Computed properties of Zn6SeTe5 (Pmm2)

The starting structure is that of ZnTe (F-43m), with 1/6 of the Te replaced by Se in one ordered arrangement.

Method
Our DFT code relaxed the cell in r2SCAN, with our DFT code's soft PAW datasets, plane waves to 500 eV, Gaussian smearing of 0.02 eV. A copy was also relaxed with the hybrid HSE06 (our DFT code).

Computing times, on virtual CPUs of a shared AMD EPYC server
Method | k-points | One run
r2SCAN (our DFT code) | 7×2×5 | 2.5 min on 1 CPU
r2SCAN+rVV10 (our DFT code) | 7×2×5 | 91 s on 1 CPU
TASK (GPAW) | 7×2×5 | not given
r2SCAN0 (VASP) | 4×1×3 | not given
HSE06 (our DFT code) | 5×2×4 | 91 s on 4 CPUs
One run is the wall time to compute the 12-atom cell from scratch, at fixed geometry with those k-points, plus any analysis of its bands, orbitals and charges, which differs between methods. Semilocal runs correct the energies, forces and stresses of HSE06 (our DFT code) for a coarse k-mesh, and a single run's time leaves them out.

Spin-orbit coupling is left out of the properties listed below, though the crystal holds Te. For the thermal conductivity, force constants were fitted to randomly displaced supercells, with k-meshes of their own, for the phonons' Boltzmann equation with three-phonon, four-phonon and isotope scattering. The crystal is perfect, ordered and at its 0 K volume, and conduction and scattering by electrons are left out. With r2SCAN or PBEsol, half of about 90 measured crystals came within a fifth and nine in ten within a factor of 2, not counting the softest and most anharmonic, for which no value is given. A random alloy can conduct several times less than an ordered one, and tens of times less if its masses differ widely. A learned potential lacks long-range dipole forces, and is typically 10 to 25% from DFT. The HSE06 k-mesh is coarse, which can put its gap about 0.1 eV off.

Structure
The crystal is orthorhombic (Pmm2). Its primitive cell in POSCAR format:
Zn6SeTe5
1.0
4.2747 0 0
0 12.832 0
0 0 6.0254
Zn Se Te
6 1 5
Direct
0 0.6555 0.5064
0.5 0.831 0.0047
0 0 0.5055
0.5 0.169 0.0047
0 0.3445 0.5064
0.5 0.5 0.9738
0 0.5 0.75
0 0.8285 0.7496
0.5 0 0.2515
0 0.1715 0.7496
0.5 0.3394 0.2489
0.5 0.6606 0.2489

Stability
At 0 K, r2SCAN finds no imaginary vibration at the zone centre.

Properties
Property | Method and value
Band gap (eV) | r2SCAN gives 1.57, HSE06 gives 1.96
Formation energy (eV/atom) | r2SCAN gives −0.601, HSE06 gives −0.651
Volume per atom (Å³) | r2SCAN gives 27.54, HSE06 gives 27.98
Mean lattice thermal conductivity at 300 K (W/(m K)) | r2SCAN gives 11.09

In r2SCAN the gap is direct; the valence edge is mainly Te p; the conduction edge is mainly Zn s and Te s. r2SCAN0 typically makes a semiconductor's gap 0.7 eV too wide. The hybrid r2SCAN0 in the program VASP disagrees on the band gap, giving 2.92 eV. WC in the program Quantum ESPRESSO disagrees on the band gap, giving 0.93 eV.